Relaxed structures: Y2GaVO7

In Y2GaVO7, every Ga atom was replaced by Al or In. Each began in the structure of Y2GaVO7, and the atoms and the lattice relaxed within its symmetry.

Y2AlVO7 (Cm), held on the lattice of Y2GaVO7, relaxed in PBEsol (ABINIT):
{"group": "Cm", "cell": {"a": 6.874, "b": 9.235, "c": 5.051, "beta": 102.19}, "sites": [["Al", "2a", 0.2384, 0, 0.4036], ["O", "2a", 0.1053, 0.5, 0.2839], ["O", "2a", 0.4054, 0, 0.7245], ["O", "2a", 0.4985, 0.5, 0.5097], ["O", "4b", 0.234, 0.1599, 0.2056], ["O", "4b", 0.2639, 0.3465, 0.7833], ["V", "2a", 0.2743, 0.5, 0.593], ["Y", "4b", 0.4911, 0.1898, 0.0037]]}
